Relaxed structures: C3H9ISn

Hydrostatic pressure was applied to C3H9ISn. The atoms and the lattice relaxed at each pressure.

C3H9ISn (P21/m), relaxed in r2SCAN+D3(BJ) (our DFT code) (doubtful):
{"group": "P2_1/m", "cell": {"a": 6.655, "b": 8.272, "c": 6.897, "beta": 93.81}, "sites": [["C", "2e", 0.2088, 0.75, 0.3667], ["C", "4f", 0.2378, 0.5324, 0.8289], ["H", "2e", 0.0458, 0.75, 0.3401], ["H", "4f", 0.0767, 0.5136, 0.8367], ["H", "4f", 0.2715, 0.6419, 0.3041], ["H", "4f", 0.3024, 0.0695, 0.755], ["H", "4f", 0.3082, 0.543, 0.9752], ["I", "2e", 0.2916, 0.25, 0.3305], ["Sn", "2e", 0.2895, 0.75, 0.6722]]}

C3H9ISn (P21/m), relaxed in LDA (GPAW):
{"group": "P2_1/m", "cell": {"a": 6.351, "b": 7.873, "c": 6.621, "beta": 93.41}, "sites": [["C", "2e", 0.212, 0.75, 0.357], ["C", "4f", 0.2378, 0.5218, 0.833], ["H", "2e", 0.0401, 0.75, 0.3239], ["H", "4f", 0.068, 0.5013, 0.8483], ["H", "4f", 0.281, 0.6345, 0.2942], ["H", "4f", 0.3022, 0.0844, 0.7476], ["H", "4f", 0.3186, 0.53, 0.9844], ["I", "2e", 0.2799, 0.25, 0.3314], ["Sn", "2e", 0.282, 0.75, 0.6731]]}

C3H9ISn (P21/m), relaxed in HSE06+D3(BJ) (our DFT code):
{"group": "P2_1/m", "cell": {"a": 6.709, "b": 8.147, "c": 6.828, "beta": 93.53}, "sites": [["C", "2e", 0.212, 0.75, 0.3668], ["C", "4f", 0.2383, 0.5296, 0.828], ["H", "2e", 0.0501, 0.75, 0.3435], ["H", "4f", 0.078, 0.5151, 0.8387], ["H", "4f", 0.2724, 0.6403, 0.3017], ["H", "4f", 0.296, 0.0745, 0.7492], ["H", "4f", 0.3106, 0.5357, 0.9747], ["I", "2e", 0.2926, 0.25, 0.329], ["Sn", "2e", 0.2947, 0.75, 0.673]]}

C3H9ISn (P21/m), at 1.5 GPa, relaxed in r2SCAN+D3(BJ) (our DFT code) (doubtful):
{"group": "P2_1/m", "cell": {"a": 6.295, "b": 7.796, "c": 6.626, "beta": 92.5}, "sites": [["C", "2e", 0.2282, 0.75, 0.3513], ["C", "4f", 0.2459, 0.5188, 0.8371], ["H", "2e", 0.0585, 0.75, 0.3137], ["H", "4f", 0.0778, 0.0106, 0.8448], ["H", "4f", 0.3006, 0.6352, 0.2919], ["H", "4f", 0.3143, 0.5371, 0.9889], ["H", "4f", 0.326, 0.086, 0.7635], ["I", "2e", 0.2677, 0.25, 0.3332], ["Sn", "2e", 0.287, 0.75, 0.6709]]}

C3H9ISn (P21/m), at 1.5 GPa, relaxed in rVV10 (our DFT code):
{"group": "P2_1/m", "cell": {"a": 6.323, "b": 7.778, "c": 6.611, "beta": 91.48}, "sites": [["C", "2e", 0.2383, 0.75, 0.3394], ["C", "4f", 0.2445, 0.5137, 0.8338], ["H", "2e", 0.0692, 0.75, 0.3003], ["H", "4f", 0.0759, 0.0135, 0.8476], ["H", "4f", 0.3129, 0.6339, 0.2816], ["H", "4f", 0.3179, 0.5306, 0.9839], ["H", "4f", 0.3207, 0.0913, 0.7532], ["I", "2e", 0.2617, 0.25, 0.3303], ["Sn", "2e", 0.2846, 0.75, 0.6654]]}

C3H9ISn (P21/m), at 1.5 GPa, relaxed in LDA (GPAW):
{"group": "P2_1/m", "cell": {"a": 6.07, "b": 7.544, "c": 6.456, "beta": 91.53}, "sites": [["C", "2e", 0.2344, 0.75, 0.345], ["C", "4f", 0.244, 0.5114, 0.838], ["H", "2e", 0.0583, 0.75, 0.3005], ["H", "4f", 0.069, 0.0225, 0.8524], ["H", "4f", 0.3133, 0.6293, 0.2868], ["H", "4f", 0.3198, 0.5287, 0.9933], ["H", "4f", 0.3275, 0.0952, 0.7543], ["I", "2e", 0.2622, 0.25, 0.3343], ["Sn", "2e", 0.2729, 0.75, 0.6707]]}

C3H9ISn (P21/m), at 1.5 GPa, relaxed in HSE06+D3(BJ) (our DFT code):
{"group": "P2_1/m", "cell": {"a": 6.308, "b": 7.732, "c": 6.58, "beta": 92.3}, "sites": [["C", "2e", 0.2294, 0.75, 0.3528], ["C", "4f", 0.2459, 0.5174, 0.8358], ["H", "2e", 0.0595, 0.75, 0.3189], ["H", "4f", 0.0773, 0.0091, 0.8428], ["H", "4f", 0.2997, 0.6343, 0.2907], ["H", "4f", 0.3138, 0.5321, 0.9889], ["H", "4f", 0.3225, 0.0888, 0.7596], ["I", "2e", 0.2668, 0.25, 0.3322], ["Sn", "2e", 0.2928, 0.75, 0.6722]]}

C3H9ISn (P21/m), at 3 GPa, relaxed in r2SCAN+D3(BJ) (our DFT code) (doubtful):
{"group": "P2_1/m", "cell": {"a": 6.112, "b": 7.557, "c": 6.497, "beta": 91.62}, "sites": [["C", "2e", 0.2374, 0.75, 0.3424], ["C", "4f", 0.2466, 0.5117, 0.8399], ["H", "2e", 0.0653, 0.75, 0.2971], ["H", "4f", 0.0753, 0.0227, 0.8526], ["H", "4f", 0.3157, 0.6317, 0.2857], ["H", "4f", 0.3183, 0.5334, 0.9923], ["H", "4f", 0.3316, 0.0947, 0.7636], ["I", "2e", 0.26, 0.25, 0.3354], ["Sn", "2e", 0.277, 0.75, 0.6687]]}

C3H9ISn (P21/m), at 3 GPa, relaxed in rVV10 (our DFT code):
{"group": "P2_1/m", "cell": {"a": 6.156, "b": 7.565, "c": 6.506, "beta": 91.43}, "sites": [["C", "2e", 0.2388, 0.75, 0.3341], ["C", "4f", 0.2468, 0.5078, 0.8398], ["H", "2e", 0.0674, 0.75, 0.2866], ["H", "4f", 0.0764, 0.0273, 0.8576], ["H", "4f", 0.3185, 0.6306, 0.2798], ["H", "4f", 0.3237, 0.5306, 0.9903], ["H", "4f", 0.3302, 0.0974, 0.7583], ["I", "2e", 0.259, 0.25, 0.3349], ["Sn", "2e", 0.2683, 0.75, 0.6656]]}

C3H9ISn (P21/m), at 3 GPa, relaxed in LDA (GPAW) (doubtful: this method may have relaxed the cell to another structure than the given one):
{"group": "P2_1/m", "cell": {"a": 5.972, "b": 7.378, "c": 6.287, "beta": 91.08}, "sites": [["C", "2e", 0.2359, 0.75, 0.3329], ["C", "4f", 0.2431, 0.5093, 0.8386], ["H", "2e", 0.071, 0.75, 0.2525], ["H", "4f", 0.0809, 0.0496, 0.8797], ["H", "4f", 0.328, 0.6265, 0.2914], ["H", "4f", 0.336, 0.0884, 0.7422], ["H", "4f", 0.3369, 0.5425, 0.9852], ["I", "2e", 0.2793, 0.25, 0.3299], ["Sn", "2e", 0.1926, 0.75, 0.6643]]}

C3H9ISn (P21/m), at 3 GPa, relaxed in HSE06+D3(BJ) (our DFT code):
{"group": "P2_1/m", "cell": {"a": 6.128, "b": 7.506, "c": 6.451, "beta": 91.56}, "sites": [["C", "2e", 0.2375, 0.75, 0.3449], ["C", "4f", 0.2471, 0.5107, 0.8395], ["H", "2e", 0.0646, 0.75, 0.3047], ["H", "4f", 0.075, 0.0206, 0.8491], ["H", "4f", 0.3132, 0.6309, 0.2849], ["H", "4f", 0.3163, 0.5287, 0.9944], ["H", "4f", 0.3298, 0.0971, 0.762], ["I", "2e", 0.2581, 0.25, 0.3353], ["Sn", "2e", 0.2866, 0.75, 0.6711]]}

C3H9ISn (P21/m), at 4.5 GPa, relaxed in r2SCAN+D3(BJ) (our DFT code) (doubtful):
{"group": "P2_1/m", "cell": {"a": 6.054, "b": 7.368, "c": 6.36, "beta": 91.42}, "sites": [["C", "2e", 0.2389, 0.75, 0.3432], ["C", "4f", 0.2449, 0.5087, 0.8485], ["H", "2e", 0.0801, 0.75, 0.2607], ["H", "4f", 0.0894, 0.0566, 0.8823], ["H", "4f", 0.328, 0.5461, 0.9948], ["H", "4f", 0.33, 0.6286, 0.3051], ["H", "4f", 0.3463, 0.0841, 0.7606], ["I", "2e", 0.2759, 0.25, 0.3398], ["Sn", "2e", 0.1869, 0.75, 0.6725]]}

C3H9ISn (P21/m), at 4.5 GPa, relaxed in rVV10 (our DFT code) (doubtful: the cells may differ in a second way, such as a distortion that only some of them made, so their differences needn't come from the stated change):
{"group": "P2_1/m", "cell": {"a": 6.112, "b": 7.374, "c": 6.379, "beta": 91.33}, "sites": [["C", "2e", 0.2389, 0.75, 0.339], ["C", "4f", 0.2454, 0.5052, 0.8505], ["H", "2e", 0.0797, 0.75, 0.2581], ["H", "4f", 0.0901, 0.06, 0.8845], ["H", "4f", 0.329, 0.5434, 0.9966], ["H", "4f", 0.3294, 0.6275, 0.3012], ["H", "4f", 0.3457, 0.0875, 0.7604], ["I", "2e", 0.2781, 0.25, 0.3426], ["Sn", "2e", 0.1878, 0.75, 0.6724]]}

C3H9ISn (P21/m), at 4.5 GPa, relaxed in LDA (GPAW) (doubtful: the cells may differ in a second way, such as a distortion that only some of them made, so their differences needn't come from the stated change):
{"group": "P2_1/m", "cell": {"a": 5.908, "b": 7.197, "c": 6.244, "beta": 91.22}, "sites": [["C", "2e", 0.2383, 0.75, 0.3407], ["C", "4f", 0.2441, 0.5041, 0.8509], ["H", "2e", 0.0707, 0.75, 0.2615], ["H", "4f", 0.0801, 0.0598, 0.8835], ["H", "4f", 0.3294, 0.5398, 0.0029], ["H", "4f", 0.3307, 0.6233, 0.2992], ["H", "4f", 0.3465, 0.0938, 0.7592], ["I", "2e", 0.2793, 0.25, 0.343], ["Sn", "2e", 0.197, 0.75, 0.6741]]}
